Relaxed structures: Cd2HgS3

In Cd2HgS3, every Hg atom was replaced by Mg or Pb. Each began in the structure of Cd2HgS3, and the atoms and the lattice relaxed within its symmetry.

Cd2HgS3 (I-4m2), relaxed in PBEsol (VASP):
{"group": "I-4m2", "cell": {"a": 4.142, "c": 17.511}, "sites": [["Cd", "4e", 0, 0, 0.3328], ["Hg", "2a", 0, 0, 0], ["S", "2c", 0, 0.5, 0.25], ["S", "4f", 0, 0.5, 0.5846]]}

Cd2HgS3 (I-4m2), relaxed in PBEsol+D3 (SIESTA):
{"group": "I-4m2", "cell": {"a": 4.101, "c": 17.109}, "sites": [["Cd", "4e", 0, 0, 0.3328], ["Hg", "2a", 0, 0, 0], ["S", "2c", 0, 0.5, 0.25], ["S", "4f", 0, 0.5, 0.5844]]}

Cd2MgS3 (I-4m2), relaxed in PBEsol+D3 (SIESTA):
{"group": "I-4m2", "cell": {"a": 4.058, "c": 17.037}, "sites": [["Cd", "4e", 0, 0, 0.335], ["Mg", "2a", 0, 0, 0], ["S", "2c", 0, 0.5, 0.25], ["S", "4f", 0, 0.5, 0.5791]]}

Cd2PbS3 (I-4m2), unstable to distortion according to a learned potential, relaxed in PBEsol+D3 (SIESTA):
{"group": "I-4m2", "cell": {"a": 4.215, "c": 18.274}, "sites": [["Cd", "4e", 0, 0, 0.3243], ["Pb", "2a", 0, 0, 0], ["S", "2c", 0, 0.5, 0.25], ["S", "4f", 0, 0.5, 0.6012]]}

Cd2PbS3 (I-4m2), held on the lattice of Cd2HgS3, relaxed in PBEsol (VASP):
{"group": "I-4m2", "cell": {"a": 4.142, "c": 17.511}, "sites": [["Cd", "4e", 0, 0, 0.3249], ["Pb", "2a", 0, 0, 0], ["S", "2c", 0, 0.5, 0.25], ["S", "4f", 0, 0.5, 0.6003]]}

Cd2PbS3 (I-4m2), held on the lattice of Cd2HgS3, relaxed in PBEsol+D3 (SIESTA):
{"group": "I-4m2", "cell": {"a": 4.101, "c": 17.114}, "sites": [["Cd", "4e", 0, 0, 0.3242], ["Pb", "2a", 0, 0, 0], ["S", "2c", 0, 0.5, 0.25], ["S", "4f", 0, 0.5, 0.6019]]}
